Relaxed structures: BiAlO3

Biaxial strain was applied to BiAlO3 in the (11-20) plane. Positive strain is tensile. The atoms and the rest of the lattice relaxed, so that the only stress is the imposed one.

BiAlO3 (R3c), relaxed in optB88-vdW (CP2K):
{"group": "R3c", "cell": {"a": 5.441, "c": 13.47}, "sites": [["Al", "6a", 0, 0, 0.2785], ["Bi", "6a", 0, 0, 0.0064], ["O", "18b", 0.0092, 0.4633, 0.0396]]}

BiAlO3 (R3c), +0.8% biaxial strain in the (11-20) plane, relaxed in r2SCAN (our DFT code):
{"group": "Cc", "cell": {"a": 9.38, "b": 5.353, "c": 5.47, "beta": 124.86}, "sites": [["Al", "4a", 0.0279, 0.2499, 0.8352], ["Bi", "4a", 0.2509, 0.2495, 0.5028], ["O", "4a", 0.0276, 0.4739, 0.1252], ["O", "4a", 0.0614, 0.01, 0.6229], ["O", "4a", 0.2859, 0.2838, 0.1247]]}

BiAlO3 (R3c), +0.8% biaxial strain in the (11-20) plane, relaxed in PBEsol (our DFT code):
{"group": "Cc", "cell": {"a": 9.363, "b": 5.34, "c": 5.44, "beta": 125.01}, "sites": [["Al", "4a", 0.0283, 0.2499, 0.8363], ["Bi", "4a", 0.2548, 0.2494, 0.5145], ["O", "4a", 0.0212, 0.4691, 0.1212], ["O", "4a", 0.0646, 0.0155, 0.6184], ["O", "4a", 0.2847, 0.2935, 0.1204]]}

BiAlO3 (R3c), +0.8% biaxial strain in the (11-20) plane, relaxed in TM (VASP):
{"group": "Cc", "cell": {"a": 9.361, "b": 5.338, "c": 5.427, "beta": 125.1}, "sites": [["Al", "4a", 0.0288, 0.2499, 0.8374], ["Bi", "4a", 0.2573, 0.2493, 0.5225], ["O", "4a", 0.0223, 0.4721, 0.1183], ["O", "4a", 0.061, 0.0141, 0.6152], ["O", "4a", 0.2842, 0.2886, 0.1173]]}

BiAlO3 (R3c), +0.8% biaxial strain in the (11-20) plane, relaxed in optB88-vdW (CP2K):
{"group": "Cc", "cell": {"a": 9.499, "b": 5.42, "c": 5.524, "beta": 124.98}, "sites": [["Al", "4a", 0.0279, 0.2499, 0.8351], ["Bi", "4a", 0.2547, 0.2495, 0.5144], ["O", "4a", 0.0229, 0.4721, 0.1216], ["O", "4a", 0.0625, 0.0144, 0.6188], ["O", "4a", 0.2856, 0.2898, 0.1209]]}

BiAlO3 (R3c), +1.6% biaxial strain in the (11-20) plane, relaxed in r2SCAN (our DFT code):
{"group": "Cc", "cell": {"a": 9.455, "b": 5.336, "c": 5.513, "beta": 124.86}, "sites": [["Al", "4a", 0.0273, 0.2498, 0.8349], ["Bi", "4a", 0.2494, 0.2488, 0.4979], ["O", "4a", 0.0302, 0.4753, 0.1274], ["O", "4a", 0.0603, 0.0092, 0.6235], ["O", "4a", 0.2865, 0.28, 0.1269]]}

BiAlO3 (R3c), +1.6% biaxial strain in the (11-20) plane, relaxed in PBEsol (our DFT code):
{"group": "Cc", "cell": {"a": 9.438, "b": 5.317, "c": 5.484, "beta": 125.01}, "sites": [["Al", "4a", 0.0278, 0.2498, 0.8362], ["Bi", "4a", 0.2534, 0.2485, 0.5098], ["O", "4a", 0.0228, 0.4693, 0.1235], ["O", "4a", 0.0644, 0.0158, 0.6188], ["O", "4a", 0.2851, 0.2915, 0.1225]]}

BiAlO3 (R3c), +1.6% biaxial strain in the (11-20) plane, relaxed in TM (VASP):
{"group": "Cc", "cell": {"a": 9.435, "b": 5.317, "c": 5.47, "beta": 125.1}, "sites": [["Al", "4a", 0.0283, 0.2499, 0.8374], ["Bi", "4a", 0.2557, 0.2485, 0.5175], ["O", "4a", 0.0243, 0.4722, 0.121], ["O", "4a", 0.0607, 0.0144, 0.6154], ["O", "4a", 0.2847, 0.286, 0.1194]]}

BiAlO3 (R3c), +1.6% biaxial strain in the (11-20) plane, relaxed in optB88-vdW (CP2K):
{"group": "Cc", "cell": {"a": 9.575, "b": 5.4, "c": 5.568, "beta": 124.98}, "sites": [["Al", "4a", 0.0273, 0.2498, 0.8346], ["Bi", "4a", 0.2533, 0.2489, 0.5101], ["O", "4a", 0.0243, 0.4717, 0.1242], ["O", "4a", 0.0625, 0.0151, 0.619], ["O", "4a", 0.2862, 0.2884, 0.1229]]}

BiAlO3 (R3c), +2.4% biaxial strain in the (11-20) plane, relaxed in r2SCAN (our DFT code):
{"group": "Cc", "cell": {"a": 9.529, "b": 5.32, "c": 5.557, "beta": 124.86}, "sites": [["Al", "4a", 0.0265, 0.2498, 0.8345], ["Bi", "4a", 0.248, 0.2481, 0.4931], ["O", "4a", 0.0327, 0.4768, 0.1295], ["O", "4a", 0.0591, 0.0082, 0.6244], ["O", "4a", 0.2872, 0.2759, 0.1292]]}

BiAlO3 (R3c), +2.4% biaxial strain in the (11-20) plane, relaxed in PBEsol (our DFT code):
{"group": "Cc", "cell": {"a": 9.512, "b": 5.297, "c": 5.527, "beta": 125.01}, "sites": [["Al", "4a", 0.0272, 0.2498, 0.836], ["Bi", "4a", 0.2518, 0.2478, 0.5052], ["O", "4a", 0.0247, 0.4693, 0.1262], ["O", "4a", 0.0642, 0.0163, 0.6189], ["O", "4a", 0.2858, 0.2893, 0.1245]]}

BiAlO3 (R3c), +2.4% biaxial strain in the (11-20) plane, relaxed in r2SCAN+D3(BJ)-ATM (our DFT code):
{"group": "Cc", "cell": {"a": 9.503, "b": 5.303, "c": 5.535, "beta": 124.91}, "sites": [["Al", "4a", 0.0267, 0.2498, 0.835], ["Bi", "4a", 0.249, 0.2481, 0.4966], ["O", "4a", 0.0311, 0.4753, 0.1286], ["O", "4a", 0.06, 0.0099, 0.6228], ["O", "4a", 0.2868, 0.2785, 0.1278]]}

BiAlO3 (R3c), +2.4% biaxial strain in the (11-20) plane, relaxed in TM (VASP):
{"group": "Cc", "cell": {"a": 9.509, "b": 5.297, "c": 5.513, "beta": 125.1}, "sites": [["Al", "4a", 0.0278, 0.2499, 0.8373], ["Bi", "4a", 0.2541, 0.2476, 0.5127], ["O", "4a", 0.0261, 0.4724, 0.1235], ["O", "4a", 0.0604, 0.0146, 0.6158], ["O", "4a", 0.2852, 0.2835, 0.1215]]}

BiAlO3 (R3c), +2.4% biaxial strain in the (11-20) plane, relaxed in optB88-vdW (CP2K):
{"group": "Cc", "cell": {"a": 9.65, "b": 5.381, "c": 5.611, "beta": 124.98}, "sites": [["Al", "4a", 0.0265, 0.2496, 0.8341], ["Bi", "4a", 0.2519, 0.2484, 0.5056], ["O", "4a", 0.0258, 0.4723, 0.1264], ["O", "4a", 0.0625, 0.0151, 0.6195], ["O", "4a", 0.2869, 0.2865, 0.1252]]}

BiAlO3 (R3c), +2.4% biaxial strain in the (11-20) plane, other dimensions held, relaxed in r2SCAN (our DFT code):
{"group": "Cc", "cell": {"a": 9.529, "b": 5.373, "c": 5.557, "beta": 124.86}, "sites": [["Al", "4a", 0.0267, 0.2499, 0.8338], ["Bi", "4a", 0.2472, 0.2489, 0.491], ["O", "4a", 0.034, 0.4782, 0.1299], ["O", "4a", 0.0584, 0.0059, 0.6264], ["O", "4a", 0.2873, 0.2742, 0.1298]]}

BiAlO3 (R3c), +2.4% biaxial strain in the (11-20) plane, other dimensions held, relaxed in PBEsol (our DFT code):
{"group": "Cc", "cell": {"a": 9.512, "b": 5.363, "c": 5.527, "beta": 125.01}, "sites": [["Al", "4a", 0.0274, 0.2498, 0.8352], ["Bi", "4a", 0.2509, 0.2488, 0.5027], ["O", "4a", 0.0247, 0.4698, 0.1262], ["O", "4a", 0.0647, 0.0144, 0.6215], ["O", "4a", 0.2859, 0.2901, 0.1252]]}

BiAlO3 (R3c), +2.4% biaxial strain in the (11-20) plane, other dimensions held, relaxed in TM (VASP):
{"group": "Cc", "cell": {"a": 9.509, "b": 5.361, "c": 5.513, "beta": 125.1}, "sites": [["Al", "4a", 0.0279, 0.2499, 0.8365], ["Bi", "4a", 0.2534, 0.2485, 0.5103], ["O", "4a", 0.0261, 0.473, 0.1233], ["O", "4a", 0.0609, 0.0127, 0.6184], ["O", "4a", 0.2853, 0.2844, 0.1222]]}

BiAlO3 (R3c), +2.4% biaxial strain in the (11-20) plane, other dimensions held, relaxed in optB88-vdW (CP2K):
{"group": "Cc", "cell": {"a": 9.65, "b": 5.441, "c": 5.611, "beta": 124.98}, "sites": [["Al", "4a", 0.0266, 0.2496, 0.8331], ["Bi", "4a", 0.2512, 0.2491, 0.5039], ["O", "4a", 0.0255, 0.4724, 0.1264], ["O", "4a", 0.0633, 0.0141, 0.6217], ["O", "4a", 0.287, 0.2878, 0.1257]]}
